Relaxed structures from a DFT study of interstitial B in MgAl2O4 (Fd-3m)

They can include metastable forms and reference structures, such as a clean host or a free molecule. Learned potentials proposed many of the starting structures, and made any amorphous part.

A periodic cell (Al24BMg12O48, charge -1, net moment 2 μB), relaxed in HSE06:
85
Lattice="-8.0847 -4.0424 4.0424 -4.0424 4.0424 8.0847 -4.0424 8.0847 -4.0424" pbc="T T T"
Al -4.043 6.056 -2.066
O -5.932 6.15 -1.936
Al -2.022 1.956 -0.078
O -9.946 3.945 -0.074
O -4.122 6.138 -0.142
O -5.879 7.917 -0.13
O -3.935 1.875 0.026
Al -8.053 4.051 0.009
Al -6.036 6.046 -0.016
O -6.138 4.163 0.112
O -7.945 5.956 0.123
Mg -7.088 0.964 0.969
Mg -11.148 5.067 0.954
Mg -6.828 8.878 1.264
O -3.886 0.004 1.731
O -2.096 1.849 1.791
Al -2.011 -0.031 1.945
O -10.224 1.892 1.878
Al -4.059 1.954 1.904
O -7.958 4.16 1.927
O -6.151 5.949 1.927
O -6.051 2.152 2.029
Al -6.042 4.022 2.032
Al -8.094 6.041 2.029
O -8.235 -0.093 2.113
O -12.218 3.909 2.092
O -10.021 6.137 2.133
O -4.143 3.897 2.182
O -8.225 7.905 2.172
Mg -9.129 3.033 2.988
Mg -4.956 -0.841 3.109
Mg -5.011 7.036 3.057
O -8.245 -1.888 3.928
O -10.064 -0.135 3.89
B -4.165 1.594 3.886
O -8.213 6.138 3.944
O -10.026 7.949 3.928
Al -6.227 1.934 3.97
O -5.933 3.868 3.953
Al -12.111 4.017 4.01
Al -10.124 6.049 4.028
Al -8.111 8.066 4.031
Al -8.194 -0.039 4.068
O -8.082 1.874 4.126
O -10.232 4.136 4.138
O -12.028 5.936 4.149
O -6.174 8.186 4.107
O -7.964 9.979 4.112
O -6.36 -0.005 4.169
Al -4.02 4.052 4.164
O -3.981 2.384 5.011
Mg -7.073 5.017 5.04
Mg -11.129 9.119 5.022
Mg -11.14 0.967 5.058
O -6.314 1.832 5.935
O -12.032 4.141 5.946
O -10.221 5.936 5.937
O -7.988 8.184 5.913
O -8.096 0.065 5.969
Al -10.123 4.016 6.044
Al -6.088 8.067 6.032
Al -6.135 -0.038 6.05
Al -8.154 1.964 6.051
O -8.227 3.894 6.116
O -3.851 4.364 6.123
Al -12.097 6.08 6.073
O -5.965 6.182 6.119
Al -14.112 8.147 6.11
O -10.045 2.113 6.165
O -13.928 6.193 6.234
O -12.192 7.998 6.19
Mg -4.966 2.938 6.845
Mg -9.106 7.07 7.044
Mg -9.198 -1.082 7.092
O -8.219 2.096 7.921
O -10 3.922 7.926
Al -8.052 3.984 7.994
O -12.197 6.188 7.991
Al -10.089 2.028 8.108
O -6.139 4.088 8.058
Al -14.121 6.073 8.084
O -10.204 0.128 8.247
O -11.991 1.917 8.224
O -10.133 2.009 10.012
Al -12.074 2.097 10.138

A periodic cell (Al24BMg12O48, charge -2, net moment 1 μB), relaxed in HSE06:
85
Lattice="-8.0847 -4.0424 4.0424 -4.0424 4.0424 8.0847 -4.0424 8.0847 -4.0424" pbc="T T T"
Al -2.05 4.041 -2.013
Al -4.026 6.098 -1.989
Al -6.06 8.078 -1.981
O -5.918 6.197 -1.871
O -9.946 3.896 -0.122
O -4.115 6.215 -0.072
O -5.936 7.987 -0.058
Al -2.031 2.005 -0.021
Al -6.011 6.082 0.02
O -3.889 1.885 0.132
Al -8.008 4.037 0.054
O -6.044 4.199 0.086
O -7.841 5.921 0.108
Mg -11.253 4.929 0.825
O -10.17 6.742 0.932
Mg -7.08 9.081 1.063
Mg -6.99 0.985 1.235
O -10.214 1.942 1.937
O -2.091 1.9 1.917
O -7.734 4.052 1.911
O -8.32 -0.166 2.03
O -3.906 0.079 1.966
Al -3.979 2.016 2.046
O -5.798 2.278 2.017
Al -5.908 4.083 1.98
O -6.084 5.974 1.957
B -10.006 5.937 2.15
Al -7.976 5.97 2.096
O -12.27 3.936 2.166
O -4.019 3.972 2.163
Al -10.164 8.043 2.212
O -8.201 7.974 2.204
Mg -9.186 3.298 2.936
Mg -5.029 7.086 3.136
Mg -5.143 -1.039 3.237
O -6.384 0.415 3.464
O -8.292 -1.929 3.855
O -10.002 -0.109 3.924
Al -6.112 2.089 3.947
O -4.123 2.123 3.939
O -5.882 3.951 3.942
Al -8.078 0.034 3.972
O -8.074 2.078 4.14
Al -3.979 4.013 4.061
Al -12.113 4.079 4.103
Al -10.128 6.11 4.145
O -8.136 6.221 4.074
O -9.962 8.123 4.09
Al -8.079 8.104 4.087
O -6.195 8.224 4.177
O -7.954 10.037 4.187
O -10.242 4.15 4.312
O -12.092 5.95 4.323
Mg -11.041 1.063 5.053
Mg -7.076 4.991 5.069
Mg -11.146 9.154 5.179
O -8.015 0.175 5.901
O -6.169 1.841 5.877
Al -8.107 2.046 6.019
O -3.92 4.111 5.977
O -10.211 5.961 6.041
O -7.958 8.242 6
O -12.013 4.143 6.06
Al -14.113 8.057 6.093
O -8.184 3.929 6.244
Al -10.115 4.048 6.159
Al -12.125 6.038 6.172
O -14.034 6.147 6.233
O -6.012 6.141 6.16
O -12.206 7.949 6.237
O -9.993 2.145 6.254
Mg -8.996 -1.048 7.073
Mg -5.081 2.962 7.054
Mg -9.036 7.061 7.098
O -8.171 2.114 7.992
Al -10.071 2.004 8.144
O -9.974 3.924 8.061
Al -8.069 4.014 8.149
Al -14.116 6.07 8.13
O -12.187 6.148 8.059
O -10.155 0.076 8.23
O -11.983 1.87 8.224
O -6.158 4.113 8.21
O -10.207 1.875 10.031
Al -12.164 1.997 10.093

A periodic cell (Al24BMg12O48, charge -3), relaxed in HSE06:
85
Lattice="-8.0847 -4.0424 4.0424 -4.0424 4.0424 8.0847 -4.0424 8.0847 -4.0424" pbc="T T T"
Al -2.001 3.997 -1.981
Al -6.074 8.053 -1.968
Al -4.033 6.047 -1.94
O -5.947 6.168 -1.841
O -9.956 3.872 -0.124
Al -2.024 1.948 -0.034
Al -6.051 6.095 0.042
O -4.122 6.183 -0.031
O -5.955 7.982 -0.045
O -3.877 1.886 0.129
Al -8.042 4.063 0.063
O -6.089 4.225 0.083
O -7.898 5.961 0.096
Mg -11.264 4.805 0.93
Mg -7.072 9.117 1.052
Mg -7.003 0.97 1.299
O -2.076 1.873 1.911
O -7.787 4.124 1.908
O -8.301 -0.298 1.985
O -3.918 0.091 1.963
O -10.189 1.915 1.983
Al -3.978 2.045 2.018
O -5.794 2.346 1.954
Al -5.931 4.136 1.973
O -6.134 6.008 1.951
O -3.991 3.983 2.123
Al -8.105 6.041 2.092
B -10.163 6.074 2.077
O -12.313 3.844 2.21
O -8.16 8.056 2.244
Al -10.102 8.108 2.265
Mg -9.19 3.316 2.949
Mg -5.035 7.063 3.147
Mg -5.161 -0.97 3.189
O -6.467 0.532 3.293
O -8.274 -2.101 3.832
O -9.901 -0.182 3.931
O -4.131 2.119 3.9
Al -6.146 2.159 3.913
O -5.824 4.007 3.901
Al -3.934 3.997 4.01
Al -7.872 -0.287 4.078
Al -12.124 4.063 4.124
Al -10.164 6.108 4.075
O -8.16 6.219 4.077
Al -8.06 8.095 4.126
O -9.935 8.163 4.135
O -7.976 2.388 4.186
O -6.184 8.204 4.209
O -7.938 10.038 4.237
O -10.259 4.17 4.309
O -12.123 5.925 4.374
O -6.217 -1.067 4.86
Mg -10.961 1.029 5.026
Mg -7.111 4.939 5.027
Mg -11.171 9.151 5.19
O -8.05 0.265 5.864
O -6.143 1.868 5.871
O -3.899 4.058 5.934
Al -8.1 2.102 5.986
O -10.224 5.966 6.043
O -12.014 4.129 6.085
Al -14.102 8.035 6.08
O -7.931 8.209 6.05
O -9.987 2.174 6.234
Al -10.119 4.067 6.171
Al -12.12 6.026 6.201
O -6.018 6.065 6.153
O -8.2 3.978 6.295
O -14.029 6.131 6.261
O -12.212 7.94 6.252
Mg -8.858 -1.109 7.005
Mg -5.054 2.951 7.07
Mg -9.067 7.054 7.125
O -8.171 2.117 7.993
Al -10.056 1.988 8.125
O -9.985 3.922 8.083
O -12.191 6.145 8.091
O -10.11 0.043 8.199
O -11.953 1.833 8.186
Al -8.085 4.011 8.157
O -6.168 4.072 8.224
Al -14.108 6.049 8.161
O -10.195 1.849 10.02
Al -12.17 1.917 10.048

A periodic cell (Al24BMg12O48, charge +3), relaxed in DD-RSH-CAM:
85
Lattice="-8.0847 -4.0424 4.0424 -4.0424 4.0424 8.0847 -4.0424 8.0847 -4.0424" pbc="T T T"
Al -2.126 4.109 -2.018
Al -4.062 6.09 -2.02
Al -6.033 8.106 -2.024
O -5.941 6.211 -1.911
O -10.037 3.957 -0.144
O -4.167 6.196 -0.095
O -5.938 7.989 -0.109
Al -2.005 2.041 -0.028
Al -8.116 4.073 -0.029
Al -6.093 6.075 -0.028
O -3.897 1.947 0.101
O -6.217 4.164 0.103
O -8.004 5.978 0.087
Mg -11.118 5.07 1.003
Mg -7.065 9.098 0.999
O -3.905 0.174 1.907
O -10.259 1.931 1.904
O -2.074 1.959 1.88
O -8.018 4.182 1.886
O -6.241 5.929 1.865
Al -3.919 2.03 1.988
Al -6.135 4.078 1.979
Al -8.128 6.083 1.991
O -7.937 0.267 2.093
O -6.196 2.033 2.145
O -12.231 3.947 2.132
O -4.224 3.885 2.088
O -10.021 6.201 2.143
O -8.202 7.998 2.138
Al -10.084 8.085 2.051
B -7.321 1.401 2.534
Mg -5.19 7.003 2.938
Mg -5.066 -0.974 3.001
Mg -9.235 3.159 2.957
O -7.87 1.874 3.735
O -8.157 -1.86 3.865
O -9.921 -0.07 3.889
O -4.145 2.142 3.875
O -5.938 3.935 3.905
O -8.193 6.204 3.919
O -10.01 7.993 3.924
Al -12.144 4.052 4.042
Al -4.034 4.062 3.985
Al -8.114 8.098 4.04
Al -10.114 6.089 4.06
O -7.972 9.978 4.146
Al -8.085 -0.073 4.179
O -6.176 0.158 4.195
Al -5.924 2.089 4.189
O -10.255 4.172 4.186
O -12.027 5.943 4.175
O -6.059 8.234 4.184
Mg -11.114 1.018 5.043
Mg -7.051 5.1 5.048
Mg -11.089 9.103 5.098
O -3.96 4.137 5.888
O -10.218 5.963 5.941
O -7.994 8.199 5.944
O -7.981 0.196 5.961
O -6.219 1.954 5.962
Al -10.045 4.053 6.03
Al -12.146 6.126 6.033
O -9.923 2.127 6.146
O -11.997 4.18 6.112
O -14.06 6.207 6.142
O -5.853 6.285 6.138
O -12.268 8.003 6.144
O -8.145 3.915 6.154
Al -8.065 2.05 6.269
Mg -9.08 -0.988 7.112
Mg -5.04 3.043 7.105
Mg -9.138 7.076 7.092
O -9.926 3.917 7.919
O -12.292 6.244 7.931
Al -10.079 2.038 8.089
O -8.176 2.16 8.052
Al -8.07 4.094 8.106
Al -14.18 6.116 8.054
O -10.256 0.16 8.154
O -12.009 2.047 8.196
O -6.152 4.205 8.182
Mg -11.678 4.494 8.258
O -10.253 1.917 9.979
Al -10.105 0.002 10.084
Al -12.106 1.897 10.089

A periodic cell (Al24BMg12O48, charge +2, net moment 1 μB), relaxed in DD-RSH-CAM:
85
Lattice="-8.0847 -4.0424 4.0424 -4.0424 4.0424 8.0847 -4.0424 8.0847 -4.0424" pbc="T T T"
Al -4.181 6.057 -2.033
O -6.01 6.166 -1.913
O -4.167 6.16 -0.16
O -10.015 3.888 -0.12
O -5.953 7.964 -0.14
Al -2.026 2.023 -0.007
Al -6.09 6.065 0.006
O -3.931 1.909 0.089
Al -8.114 4.087 0.063
O -6.217 4.134 0.131
O -7.989 5.961 0.104
Mg -6.741 0.995 0.995
Mg -11.137 5.069 0.983
Mg -7.087 9.063 0.988
B -8.716 1.614 1.612
O -3.94 0.128 1.882
O -10.112 1.86 1.859
O -2.122 1.909 1.876
O -7.969 4.243 1.93
O -6.166 5.976 1.895
Al -2.044 0.003 2.009
O -8.328 0.252 1.993
Al -4.013 2.045 2.019
Al -6.044 4.075 2.032
Al -8.089 6.093 2.019
O -12.249 3.897 2.099
O -4.127 3.95 2.137
O -10.01 6.182 2.117
O -8.226 7.973 2.129
O -5.881 2.178 2.155
Mg -5.053 -1.002 3.026
Mg -5.056 7.076 3.054
Mg -8.978 3.173 3.168
O -8.178 -1.835 3.826
O -10.006 -0.121 3.877
O -4.13 2.135 3.927
O -5.938 3.932 3.934
O -8.231 6.17 3.938
O -10.024 7.951 3.932
Al -12.141 4.013 4.009
Al -4.027 4.015 4.023
Al -10.124 6.057 4.017
Al -8.147 8.058 4.022
Al -8.108 0.057 4.072
O -6.211 0.131 4.106
Al -6.048 2.028 4.055
O -12.031 5.933 4.106
O -6.268 8.177 4.144
O -7.97 1.926 4.229
O -10.249 4.164 4.164
O -8.021 9.988 4.175
Mg -11.117 1.017 5.028
Mg -7.078 5.042 5.038
Mg -11.157 9.046 5.073
O -7.984 0.096 5.94
O -12.034 4.151 5.941
Al -12.141 6.016 5.924
Al -6.088 -0.009 6.046
O -6.171 1.879 5.952
O -3.914 4.09 5.957
O -10.273 5.931 5.978
Al -6.21 7.968 6.045
O -8.022 8.213 5.956
Al -8.079 2.014 6.085
Al -10.11 4.017 6.052
O -5.918 6.168 6.139
Al -14.134 8.065 6.064
O -9.997 2.116 6.173
O -8.192 3.922 6.162
O -14.01 6.128 6.174
O -12.233 7.863 6.259
Mg -9.112 -1.009 7.05
Mg -5.095 3.008 7.067
Mg -9.136 7.071 7.077
O -9.949 3.876 7.93
O -8.184 2.11 7.973
Al -14.299 6.043 7.973
Al -10.09 1.991 8.068
Al -8.054 4.026 8.056
O -10.196 0.098 8.223
O -12.008 1.893 8.227
O -6.168 4.171 8.18
O -12.375 6.041 8.332
O -10.23 1.901 9.994
Al -12.124 1.864 10.085

A periodic cell (Al24BMg12O48, charge +1), relaxed in DD-RSH-CAM:
85
Lattice="-8.0847 -4.0424 4.0424 -4.0424 4.0424 8.0847 -4.0424 8.0847 -4.0424" pbc="T T T"
Al -4.05 6.039 -2
Al -6.06 8.066 -1.982
O -5.943 6.146 -1.9
O -9.983 3.947 -0.083
O -4.121 6.168 -0.095
O -5.923 7.963 -0.08
Al -2.03 2.06 -0.024
Al -8.035 4.047 0.026
Al -5.996 6.045 -0.011
O -3.885 1.892 0.129
O -6.11 4.149 0.134
O -7.853 5.947 0.1
Mg -11.651 4.65 0.58
Mg -7.04 1.033 1.023
Mg -7.044 9.102 1.024
B -9.89 5.816 1.793
O -3.882 0.104 1.918
O -10.231 1.911 1.898
O -2.092 1.906 1.918
O -7.841 4.117 1.92
O -6.085 5.953 1.932
Al -3.979 2.016 2.048
Al -5.976 4.015 2.019
Al -7.878 6.046 2.02
O -11.05 6.066 1.978
O -8.201 -0.079 2.104
O -5.881 2.118 2.14
O -8.24 7.974 2.13
O -12.278 3.851 2.171
O -4.096 3.915 2.152
Mg -9.092 3.065 3.001
Mg -5.014 -1.017 3.062
Mg -4.999 7.086 3.072
O -8.256 -1.851 3.832
O -10.007 -0.086 3.905
O -5.9 3.941 3.931
O -8.231 6.184 3.925
O -10.045 7.917 3.861
Al -8.098 0.04 4.019
Al -6.051 2.055 4.005
O -4.129 2.139 3.957
Al -8.083 8.094 4.026
O -7.959 1.95 4.118
Al -12.113 4.044 4.073
Al -3.992 4.039 4.052
O -6.198 8.208 4.13
O -7.988 10.037 4.144
O -6.172 0.127 4.182
O -10.2 4.209 4.18
O -12.006 5.961 4.28
Al -10.116 6.076 4.273
Mg -7.064 5.051 5.037
Mg -11.085 1.02 5.079
Mg -11.128 9.094 5.072
O -7.995 0.234 5.934
O -6.194 1.976 5.915
O -7.992 8.201 5.913
Al -6.104 0.194 6.049
Al -8.118 2.078 6.038
O -11.983 4.156 5.993
O -3.896 4.18 6.015
Al -10.102 4.042 6.126
O -10.197 5.962 6.056
Al -12.147 6.06 6.129
O -5.973 6.211 6.131
Al -14.11 8.099 6.067
O -9.987 2.168 6.197
O -8.189 3.955 6.19
O -14.034 6.187 6.214
O -12.222 7.972 6.217
Mg -5.085 3.014 7.006
Mg -8.998 -1.031 7.058
Mg -9.032 7.086 7.122
O -8.16 2.159 7.971
O -9.962 3.93 8.004
O -12.239 6.183 8.002
Al -10.066 2.023 8.113
Al -8.059 4.045 8.103
Al -14.138 6.068 8.096
O -10.176 0.11 8.216
O -11.977 1.899 8.212
O -6.069 4.177 8.209
O -10.186 1.921 10.006
Al -12.125 2.065 10.072
Al -14.148 4.057 10.087

A periodic cell (Al24BMg12O48, net moment 1 μB), relaxed in DD-RSH-CAM:
85
Lattice="-8.0847 -4.0424 4.0424 -4.0424 4.0424 8.0847 -4.0424 8.0847 -4.0424" pbc="T T T"
Al -4.044 6.05 -2.052
O -5.933 6.15 -1.928
Al -2.003 1.975 -0.067
O -9.962 3.939 -0.086
O -4.129 6.133 -0.137
O -5.873 7.915 -0.124
O -3.939 1.882 0.013
Al -8.066 4.048 0.011
Al -6.034 6.041 -0.011
O -6.149 4.15 0.132
O -7.943 5.945 0.131
Mg -7.08 0.985 0.988
Mg -11.136 5.054 0.981
Mg -6.789 8.799 1.343
O -3.888 -0.026 1.688
Al -4.07 1.942 1.826
O -2.114 1.85 1.809
Al -2.013 -0.039 1.942
O -10.227 1.887 1.881
O -7.961 4.158 1.929
O -6.159 5.948 1.931
Al -6.053 4.03 2.032
Al -8.102 6.037 2.038
O -8.217 -0.1 2.125
O -6.026 2.142 2.128
O -12.23 3.902 2.1
O -10.017 6.165 2.126
O -4.153 3.866 2.2
O -8.233 7.91 2.197
Mg -9.152 3.044 2.995
Mg -4.954 -0.895 3.066
Mg -5.009 7.038 3.064
B -4.007 1.464 3.799
O -8.199 -1.881 3.923
O -10.032 -0.142 3.901
O -8.229 6.143 3.947
O -10.027 7.958 3.928
Al -8.151 -0.023 4.045
Al -6.292 2.032 4.036
O -5.942 3.875 3.963
Al -12.117 4.018 4.014
Al -10.136 6.057 4.031
O -6.252 0.14 4.15
O -8.092 1.896 4.141
O -10.248 4.147 4.146
Al -4.022 4.101 4.136
O -12.032 5.94 4.149
Al -8.114 8.062 4.051
O -6.178 8.19 4.112
O -7.966 9.974 4.125
O -4.058 2.31 4.774
Mg -11.136 9.112 5.035
Mg -11.141 0.958 5.059
Mg -7.087 5.041 5.058
O -8.041 0.074 5.935
O -6.3 1.882 5.941
O -12.044 4.153 5.944
O -10.237 5.936 5.936
O -7.975 8.182 5.919
Al -10.136 4.022 6.049
Al -6.074 8.069 6.041
Al -6.113 -0.013 6.064
Al -8.166 1.969 6.059
O -8.235 3.892 6.123
O -3.877 4.298 6.05
Al -12.11 6.08 6.072
O -5.943 6.183 6.136
Al -14.116 8.136 6.102
O -10.047 2.112 6.174
O -13.967 6.2 6.23
O -12.214 7.988 6.194
Mg -4.997 2.973 6.936
Mg -9.12 7.078 7.03
Mg -9.156 -1.057 7.069
O -8.224 2.086 7.912
O -10.003 3.918 7.931
Al -8.054 3.975 7.978
O -12.213 6.19 7.989
Al -10.091 2.029 8.104
O -6.136 4.123 8.073
Al -14.128 6.073 8.094
O -10.218 0.12 8.233
O -11.992 1.914 8.224
O -10.158 1.974 10.007
Al -12.079 2.071 10.136

A periodic cell (Al24BMg12O48, charge -1, net moment 2 μB), relaxed in DD-RSH-CAM:
85
Lattice="-8.0847 -4.0424 4.0424 -4.0424 4.0424 8.0847 -4.0424 8.0847 -4.0424" pbc="T T T"
Al -4.043 6.053 -2.066
O -5.93 6.155 -1.933
Al -2.017 1.957 -0.076
O -9.95 3.94 -0.086
O -4.124 6.137 -0.146
O -5.869 7.908 -0.118
O -3.933 1.876 0.04
Al -8.059 4.053 0.006
Al -6.034 6.046 -0.012
O -6.149 4.166 0.111
O -7.941 5.953 0.129
Mg -7.095 0.968 0.965
Mg -11.146 5.062 0.96
Mg -6.843 8.892 1.258
O -3.883 0.008 1.724
O -2.093 1.844 1.784
Al -2.012 -0.03 1.948
O -10.227 1.889 1.875
Al -4.055 1.955 1.899
O -7.962 4.166 1.92
O -6.155 5.94 1.926
O -6.062 2.158 2.027
Al -6.047 4.019 2.029
Al -8.093 6.042 2.031
O -8.235 -0.102 2.115
O -12.224 3.903 2.099
O -10.019 6.146 2.137
O -4.152 3.897 2.17
O -8.217 7.9 2.186
Mg -9.131 3.031 2.992
Mg -4.961 -0.848 3.1
Mg -5.016 7.034 3.054
O -8.242 -1.887 3.922
O -10.051 -0.137 3.89
B -4.167 1.611 3.888
O -8.222 6.138 3.943
O -10.021 7.946 3.924
Al -6.237 1.935 3.971
O -5.938 3.868 3.951
Al -12.113 4.013 4.017
Al -10.128 6.049 4.029
Al -8.106 8.062 4.036
Al -8.186 -0.043 4.068
O -8.072 1.873 4.128
O -10.237 4.139 4.142
O -6.172 8.184 4.118
O -7.96 9.972 4.115
O -6.361 0.001 4.171
Al -4.02 4.064 4.161
O -12.028 5.931 4.151
O -3.972 2.406 4.987
Mg -7.078 5.021 5.046
Mg -11.129 9.114 5.024
Mg -11.133 0.973 5.055
O -6.314 1.83 5.932
O -12.022 4.139 5.949
O -10.226 5.934 5.936
O -7.983 8.185 5.913
Al -6.13 -0.034 6.048
O -8.088 0.067 5.965
Al -10.122 4.016 6.048
Al -6.084 8.064 6.036
Al -8.149 1.96 6.055
O -8.229 3.889 6.123
O -3.85 4.368 6.109
Al -12.099 6.074 6.074
O -5.963 6.184 6.129
Al -14.117 8.145 6.104
O -10.034 2.116 6.17
O -13.925 6.186 6.243
O -12.203 7.99 6.191
Mg -4.958 2.94 6.839
Mg -9.106 7.069 7.044
Mg -9.19 -1.077 7.087
O -8.223 2.099 7.921
O -9.995 3.919 7.927
Al -8.048 3.982 7.996
O -12.204 6.193 7.987
Al -10.092 2.031 8.109
O -6.141 4.097 8.064
Al -14.121 6.067 8.086
O -10.21 0.135 8.245
O -11.992 1.914 8.223
O -10.139 2.002 10.004
Al -12.075 2.093 10.136

A periodic cell (Al24BMg12O48, charge -2, net moment 1 μB), relaxed in DD-RSH-CAM:
85
Lattice="-8.0847 -4.0424 4.0424 -4.0424 4.0424 8.0847 -4.0424 8.0847 -4.0424" pbc="T T T"
Al -2.045 4.051 -2.015
Al -4.025 6.095 -1.995
Al -6.061 8.076 -1.983
O -5.915 6.197 -1.871
O -9.959 3.891 -0.136
O -4.117 6.216 -0.08
O -5.933 7.978 -0.062
Al -2.029 2.009 -0.019
Al -8.016 4.038 0.048
Al -6.01 6.075 0.014
O -3.883 1.887 0.132
O -6.049 4.197 0.089
O -7.834 5.913 0.112
Mg -11.252 4.936 0.821
O -10.167 6.759 0.951
Mg -7.074 9.082 1.062
Mg -6.992 0.984 1.227
O -2.096 1.897 1.916
O -10.217 1.951 1.93
O -7.73 4.052 1.9
O -8.321 -0.162 2.038
O -3.9 0.088 1.957
Al -3.98 2.015 2.044
O -5.798 2.269 2.024
Al -5.915 4.065 1.978
O -6.089 5.957 1.951
B -9.995 5.94 2.143
Al -7.962 5.965 2.097
O -12.28 3.924 2.158
O -4.031 3.967 2.166
O -8.191 7.975 2.218
Al -10.155 8.051 2.219
Mg -9.173 3.29 2.946
Mg -5.03 7.083 3.125
Mg -5.159 -1.043 3.249
O -6.39 0.418 3.483
O -8.295 -1.93 3.849
O -9.995 -0.105 3.919
Al -6.108 2.086 3.947
O -4.119 2.13 3.933
O -5.884 3.942 3.941
Al -8.077 0.032 3.973
Al -3.986 4.017 4.058
Al -12.115 4.076 4.1
O -8.128 6.224 4.084
O -9.951 8.118 4.089
Al -8.07 8.102 4.092
O -8.062 2.071 4.16
Al -10.128 6.104 4.153
O -6.188 8.225 4.18
O -7.955 10.032 4.185
O -10.248 4.152 4.312
O -12.093 5.942 4.327
Mg -11.048 1.058 5.056
Mg -7.068 4.998 5.08
Mg -11.139 9.15 5.173
O -8.004 0.183 5.904
O -6.17 1.837 5.881
Al -8.109 2.048 6.027
O -3.923 4.119 5.97
O -10.214 5.957 6.035
O -7.95 8.241 6
O -12.01 4.146 6.058
Al -14.117 8.06 6.088
O -8.188 3.927 6.246
Al -10.116 4.043 6.155
Al -12.129 6.039 6.166
O -14.033 6.154 6.235
O -6.005 6.151 6.168
O -12.212 7.949 6.235
O -9.992 2.145 6.254
Mg -9 -1.047 7.077
Mg -5.078 2.968 7.057
Mg -9.039 7.063 7.098
O -8.177 2.12 8
O -12.201 6.158 8.044
Al -10.073 2.006 8.143
O -9.97 3.92 8.053
Al -8.07 4.016 8.146
Al -14.124 6.07 8.128
O -10.166 0.085 8.233
O -11.986 1.872 8.228
O -6.164 4.119 8.21
O -10.215 1.873 10.025
Al -12.164 2.003 10.092

A periodic cell (Al24BMg12O48, charge -3), relaxed in DD-RSH-CAM:
85
Lattice="-8.0847 -4.0424 4.0424 -4.0424 4.0424 8.0847 -4.0424 8.0847 -4.0424" pbc="T T T"
Al -6.076 8.052 -1.969
Al -4.032 6.047 -1.946
O -5.947 6.168 -1.84
O -9.963 3.861 -0.137
Al -2.023 1.952 -0.028
Al -6.048 6.086 0.035
O -4.121 6.185 -0.042
O -5.95 7.972 -0.049
O -3.874 1.888 0.135
Al -8.048 4.061 0.056
O -6.092 4.22 0.087
O -7.889 5.953 0.099
Mg -11.273 4.79 0.919
Mg -7.065 9.115 1.049
Mg -6.999 0.962 1.304
O -2.083 1.868 1.911
O -7.786 4.123 1.897
O -6.134 5.991 1.943
O -8.304 -0.298 1.991
O -3.914 0.096 1.959
O -10.192 1.919 1.971
Al -3.981 2.045 2.021
O -5.794 2.341 1.968
Al -5.939 4.121 1.972
Al -10.08 -0.041 2.061
O -4.001 3.977 2.13
Al -8.093 6.034 2.091
B -10.162 6.07 2.059
O -12.324 3.832 2.202
Al -10.088 8.108 2.273
O -8.151 8.054 2.25
Mg -9.176 3.307 2.959
Mg -5.034 7.063 3.134
Mg -5.174 -0.974 3.199
O -6.484 0.539 3.31
O -8.275 -2.092 3.833
O -9.906 -0.181 3.928
O -4.129 2.128 3.899
Al -6.151 2.161 3.918
O -5.829 4 3.9
Al -3.945 4.003 4.012
Al -7.865 -0.301 4.09
Al -12.123 4.061 4.115
Al -10.159 6.107 4.076
O -8.151 6.22 4.08
Al -8.052 8.092 4.126
O -9.922 8.167 4.133
O -7.963 2.405 4.207
O -6.181 8.205 4.211
O -7.934 10.031 4.234
O -10.261 4.178 4.305
O -12.116 5.92 4.371
O -6.214 -1.044 4.875
Mg -10.972 1.027 5.036
Mg -7.104 4.946 5.042
Mg -11.162 9.15 5.185
O -8.043 0.273 5.863
O -6.141 1.857 5.883
O -3.902 4.071 5.933
Al -8.101 2.104 5.991
O -10.225 5.964 6.034
O -7.924 8.213 6.043
O -12.01 4.132 6.078
Al -14.105 8.038 6.079
O -9.983 2.178 6.235
Al -10.121 4.066 6.165
Al -12.122 6.027 6.191
O -6.012 6.069 6.165
O -12.216 7.941 6.248
O -8.205 3.975 6.301
O -14.026 6.136 6.255
Mg -8.865 -1.106 7.009
Mg -5.052 2.955 7.072
Mg -9.066 7.056 7.121
O -8.178 2.126 8.002
Al -10.06 1.992 8.126
O -9.981 3.917 8.075
O -12.199 6.15 8.073
O -10.127 0.057 8.208
O -11.958 1.835 8.194
Al -8.086 4.015 8.157
O -6.174 4.079 8.225
Al -14.108 6.048 8.153
O -10.204 1.847 10.015
Al -12.171 1.926 10.052
